Relaxed structures: Al2O3

In Al2O3, one Al atom in 12 (6-fold site) was replaced by Cr, Nb or Mo. All runs used one cell of 30 atoms, in which the atoms and the lattice relaxed.

Cr substituting for Al (6-fold site) in Al2O3 (C2/m), 1 in 12, spin-polarized, relaxed in HSE06:
30
Lattice="-1.3491 2.9224 5.462 -4.5779 1.4608 -5.459 -5.9267 -4.3828 0.0024" pbc="T T T"
Al -6.695 0.011 -4.469
Al -3.928 1.46 -3.843
O -7.016 -1.407 -3.305
O -9.418 -0.007 -2.118
O -3.519 1.454 -2.137
Al -6.585 -1.459 -1.61
Al -6.589 1.465 -1.621
O -5.661 -2.923 -1.336
O -5.668 0.005 -1.301
O -5.655 2.918 -1.322
Al -9.741 -1.47 -0.998
Al -3.813 0.003 -0.988
O -7.898 -1.51 -0.383
O -1.964 0.002 -0.364
O -7.9 1.507 -0.39
O -3.957 -1.461 0.368
O -9.934 0.001 0.35
O -3.956 1.461 0.368
Cr -8.046 0 0.969
Al -2.114 1.451 0.995
O -6.191 -2.915 1.329
O -6.196 2.917 1.326
O -6.135 -0.001 1.364
Al -5.233 -1.471 1.631
Al -5.239 1.473 1.625
O -2.415 0 2.132
O -8.368 -1.514 2.162
O -4.863 1.475 3.337
Al -7.939 -1.466 3.86
Al -5.166 0.008 4.455

Cr substituting for Al (6-fold site) in Al2O3 (C2/m), 1 in 12, spin-polarized, relaxed in PBEsol:
30
Lattice="-1.3515 2.9315 5.4795 -4.5761 1.4656 -5.4742 -5.9273 -4.3967 0.005" pbc="T T T"
Al -6.694 0.009 -4.482
Al -3.917 1.464 -3.848
O -7.033 -1.417 -3.319
O -9.401 -0.006 -2.119
O -3.501 1.46 -2.137
Al -6.591 -1.465 -1.615
Al -6.595 1.468 -1.626
O -5.658 -2.932 -1.339
O -5.666 0.004 -1.308
O -5.655 2.929 -1.328
Al -9.739 -1.473 -0.995
Al -3.812 0.002 -0.989
O -7.898 -1.515 -0.371
O -1.963 0.003 -0.359
O -7.899 1.512 -0.377
O -9.933 0.001 0.347
O -3.96 -1.465 0.363
O -3.96 1.465 0.363
Cr -8.05 0 0.976
Al -2.115 1.457 0.997
O -6.193 -2.926 1.339
O -6.198 2.928 1.336
O -6.145 -0.002 1.374
Al -5.231 -1.476 1.64
Al -5.238 1.477 1.635
O -2.433 0 2.137
O -8.387 -1.513 2.164
O -4.848 1.479 3.351
Al -7.947 -1.469 3.87
Al -5.164 0.006 4.474

Cr substituting for Al (6-fold site) in Al2O3 (C2/m), 1 in 12, spin-polarized, relaxed in r2SCAN:
30
Lattice="-1.3494 2.9242 5.4685 -4.5807 1.4618 -5.466 -5.9298 -4.3856 0.0021" pbc="T T T"
Al -6.7 0.011 -4.475
Al -3.929 1.46 -3.847
O -7.028 -1.404 -3.306
O -9.418 -0.007 -2.123
O -3.517 1.455 -2.141
Al -6.59 -1.46 -1.611
Al -6.594 1.466 -1.624
O -5.662 -2.925 -1.34
O -5.67 0.005 -1.304
O -5.656 2.92 -1.325
Al -9.745 -1.471 -1.001
Al -3.815 0.003 -0.99
O -7.902 -1.515 -0.384
O -1.965 0.002 -0.363
O -7.904 1.512 -0.392
O -9.943 0.001 0.346
O -3.96 -1.462 0.366
O -3.959 1.462 0.366
Cr -8.051 0 0.973
Al -2.116 1.452 0.996
O -6.195 -2.917 1.331
O -6.201 2.919 1.328
O -6.137 -0.002 1.367
Al -5.233 -1.473 1.632
Al -5.24 1.475 1.626
O -2.42 0 2.135
O -8.38 -1.519 2.167
O -4.861 1.477 3.339
Al -7.944 -1.467 3.865
Al -5.166 0.007 4.459

Nb substituting for Al (6-fold site) in Al2O3 (C2/m), 1 in 12, spin-polarized, relaxed in HSE06:
30
Lattice="-1.3545 2.9462 5.483 -4.6212 1.5011 -5.5014 -5.9666 -4.435 0.0075" pbc="T T T"
Al -6.745 0.066 -4.543
Al -4.009 1.483 -3.888
O -7.093 -1.286 -3.291
O -3.583 1.469 -2.179
O -9.482 -0.007 -2.118
Al -6.639 1.512 -1.661
Al -6.632 -1.454 -1.604
O -5.721 -2.95 -1.382
O -5.743 0.033 -1.28
O -5.684 2.956 -1.337
Al -9.823 -1.499 -1.03
Al -3.861 0.018 -1.001
O -7.982 1.657 -0.478
O -7.964 -1.598 -0.408
O -1.976 0.013 -0.367
O -10.075 0.023 0.309
O -3.977 1.479 0.342
O -3.984 -1.477 0.361
Nb -8.081 0.03 1.012
Al -2.122 1.441 0.994
O -6.214 -2.945 1.334
O -6.24 2.934 1.303
O -6.058 -0.021 1.411
Al -5.234 1.51 1.62
Al -5.211 -1.523 1.663
O -2.397 -0.013 2.124
O -8.453 -1.687 2.233
O -4.958 1.515 3.348
Al -7.977 -1.516 3.896
Al -5.212 0.02 4.45

Nb substituting for Al (6-fold site) in Al2O3 (C2/m), 1 in 12, spin-polarized, relaxed in PBEsol:
30
Lattice="-1.3579 2.9553 5.497 -4.6172 1.5089 -5.5134 -5.9649 -4.4504 0.0124" pbc="T T T"
Al -6.741 0.07 -4.554
Al -3.997 1.488 -3.892
O -7.109 -1.285 -3.302
O -3.565 1.476 -2.178
O -9.463 -0.006 -2.114
Al -6.642 1.517 -1.662
Al -6.638 -1.457 -1.604
O -5.717 -2.957 -1.38
O -5.737 0.034 -1.287
O -5.683 2.97 -1.341
Al -9.817 -1.502 -1.022
Al -3.858 0.017 -1.004
O -7.98 1.662 -0.461
O -7.961 -1.599 -0.388
O -1.975 0.015 -0.366
O -10.069 0.026 0.308
O -3.98 1.483 0.336
O -3.985 -1.479 0.355
Nb -8.085 0.036 1.033
Al -2.122 1.447 0.995
O -6.213 -2.959 1.344
O -6.241 2.945 1.312
O -6.064 -0.027 1.419
Al -5.233 1.513 1.625
Al -5.204 -1.533 1.674
O -2.414 -0.012 2.129
O -8.47 -1.69 2.234
O -4.947 1.515 3.359
Al -7.982 -1.518 3.904
Al -5.21 0.017 4.467

Nb substituting for Al (6-fold site) in Al2O3 (C2/m), 1 in 12, spin-polarized, relaxed in r2SCAN:
30
Lattice="-1.3552 2.9491 5.4887 -4.6238 1.504 -5.508 -5.9693 -4.44 0.0078" pbc="T T T"
Al -6.75 0.069 -4.549
Al -4.009 1.484 -3.893
O -7.105 -1.278 -3.292
O -3.58 1.471 -2.184
O -9.482 -0.006 -2.121
Al -6.644 1.514 -1.663
Al -6.638 -1.454 -1.604
O -5.723 -2.952 -1.386
O -5.744 0.034 -1.284
O -5.685 2.96 -1.34
Al -9.826 -1.5 -1.031
Al -3.862 0.018 -1.004
O -7.986 1.664 -0.479
O -7.968 -1.602 -0.406
O -1.977 0.013 -0.367
O -10.083 0.024 0.305
O -3.981 1.48 0.34
O -3.987 -1.478 0.358
Nb -8.085 0.033 1.022
Al -2.124 1.442 0.995
O -6.218 -2.95 1.336
O -6.245 2.938 1.305
O -6.056 -0.023 1.415
Al -5.235 1.512 1.62
Al -5.21 -1.528 1.665
O -2.403 -0.013 2.127
O -8.465 -1.696 2.239
O -4.958 1.517 3.349
Al -7.982 -1.519 3.901
Al -5.213 0.02 4.453

Mo substituting for Al (6-fold site) in Al2O3 (C2/m), 1 in 12, spin-polarized, relaxed in HSE06:
30
Lattice="-1.3467 2.9527 5.4841 -4.6266 1.4743 -5.4943 -5.9708 -4.4235 -0.0136" pbc="T T T"
Al -6.754 0.036 -4.521
Al -4.009 1.472 -3.878
O -7.087 -1.32 -3.301
O -3.585 1.457 -2.171
O -9.489 -0.015 -2.134
Al -6.634 1.486 -1.657
Al -6.626 -1.463 -1.624
O -5.717 -2.952 -1.386
O -5.732 0.016 -1.285
O -5.693 2.936 -1.339
Al -9.827 -1.5 -1.042
Al -3.857 0.008 -0.997
O -7.975 1.594 -0.458
O -7.969 -1.598 -0.438
O -1.976 0.004 -0.368
O -10.081 0.007 0.296
O -3.98 -1.475 0.354
O -3.976 1.476 0.354
Mo -8.098 0.003 0.965
Al -2.121 1.444 0.987
O -6.226 -2.926 1.316
O -6.242 2.936 1.309
O -6.08 -0.002 1.407
Al -5.228 -1.5 1.641
Al -5.247 1.508 1.626
O -2.402 0.001 2.127
O -8.439 -1.624 2.193
O -4.926 1.516 3.349
Al -7.975 -1.496 3.876
Al -5.21 0.022 4.44

Mo substituting for Al (6-fold site) in Al2O3 (C2/m), 1 in 12, spin-polarized, relaxed in PBEsol:
30
Lattice="-1.3487 2.9617 5.4996 -4.6247 1.4802 -5.5085 -5.9706 -4.4382 -0.0108" pbc="T T T"
Al -6.753 0.035 -4.533
Al -3.999 1.477 -3.883
O -7.104 -1.327 -3.314
O -3.568 1.463 -2.171
O -9.472 -0.014 -2.134
Al -6.638 1.49 -1.66
Al -6.63 -1.468 -1.628
O -5.714 -2.961 -1.387
O -5.727 0.016 -1.292
O -5.693 2.948 -1.345
Al -9.823 -1.502 -1.038
Al -3.854 0.008 -0.999
O -7.967 -1.602 -0.426
O -1.975 0.005 -0.365
O -7.974 1.598 -0.445
O -3.982 -1.479 0.349
O -10.08 0.007 0.292
O -3.979 1.48 0.35
Mo -8.102 0.003 0.975
Al -2.121 1.449 0.989
O -6.228 -2.937 1.325
O -6.244 2.947 1.318
O -6.088 -0.004 1.417
Al -5.245 1.513 1.634
Al -5.224 -1.506 1.65
O -2.419 0 2.131
O -8.455 -1.625 2.194
O -4.911 1.519 3.361
Al -7.98 -1.498 3.885
Al -5.207 0.02 4.457

Mo substituting for Al (6-fold site) in Al2O3 (C2/m), 1 in 12, spin-polarized, relaxed in r2SCAN:
30
Lattice="-1.3471 2.9556 5.4908 -4.6295 1.4761 -5.5015 -5.974 -4.428 -0.0138" pbc="T T T"
Al -6.76 0.037 -4.527
Al -4.01 1.473 -3.883
O -7.099 -1.314 -3.302
O -3.582 1.458 -2.176
O -9.49 -0.015 -2.138
Al -6.639 1.488 -1.659
Al -6.631 -1.464 -1.624
O -5.719 -2.955 -1.391
O -5.734 0.017 -1.288
O -5.695 2.939 -1.342
Al -9.83 -1.501 -1.045
Al -3.858 0.008 -1
O -7.979 1.6 -0.459
O -7.973 -1.604 -0.438
O -1.976 0.004 -0.368
O -10.091 0.007 0.291
O -3.983 -1.477 0.352
O -3.979 1.478 0.352
Mo -8.103 0.003 0.972
Al -2.123 1.444 0.988
O -6.231 -2.929 1.318
O -6.247 2.939 1.312
O -6.078 -0.003 1.411
Al -5.227 -1.503 1.643
Al -5.247 1.511 1.627
O -2.408 0.001 2.13
O -8.451 -1.632 2.199
O -4.925 1.518 3.351
Al -7.98 -1.498 3.882
Al -5.211 0.022 4.444
